Monoclinic ZrNb2IrSi4 from first principles

This crystal was built from ZrTi2IrSi4 (Pm; itself made from TiSi by substitution) by replacing Ti by Nb.

How was it computed?
PBEsol: plane-wave DFT (VASP), gave the structure
PET-OMat-S: machine-learned potential, relaxed for itself

Computing times, on virtual CPUs of a shared server
Method | k-points | One run
PBEsol (VASP) | 8×10×6 | 4.1 min on 2 CPUs
SCAN (VASP) | 8×10×6 | 5.8 min on 4 CPUs
PET-OMat-S | n/a | under 1 s on 1 CPU
One run is the wall time to compute the 8-atom cell from scratch, at fixed geometry with those k-points, plus any analysis of its bands, orbitals and charges, which differs between methods.

The density of states is a broadened average over interpolated bands, and can be 20% or more from the value at the Fermi level itself.

Where are the atoms?
The crystal is monoclinic (Pm). Its primitive cell in JSON:
{"lattice_angstrom": [[-0.2905, 0.0, -5.0445], [0.0, 3.83, 0.0], [6.3116, 0.0, 0.0624]], "species": ["Si", "Si", "Si", "Si", "Nb", "Nb", "Zr", "Ir"], "fractional": [[0.8356, 0.5, 0.5113], [0.1457, 0.0, 0.4458], [0.3682, 0.0, 0.9608], [0.6527, 0.5, 0.0751], [0.3628, 0.5, 0.677], [0.156, 0.5, 0.1785], [0.8685, 0.0, 0.8141], [0.6104, 0.0, 0.3375]]}

What is known of its stability?
At 0 K, PET-OMat-S finds it unstable, with imaginary vibration in a supercell of 64 atoms (down to 61i cm⁻¹).

What does the calculation predict?
Formation energy (eV/atom): PBEsol gives −0.611, PET-OMat-S gives −0.547
Volume per atom (Å³): PBEsol gives 15.23, PET-OMat-S gives 15.67
Bulk modulus (GPa): PET-OMat-S gives 173
Density of states at E_F (states/eV per atom): PBEsol gives 0.56

It has no band gap in PBEsol, and the states at the Fermi level are mainly Nb d and Ir d.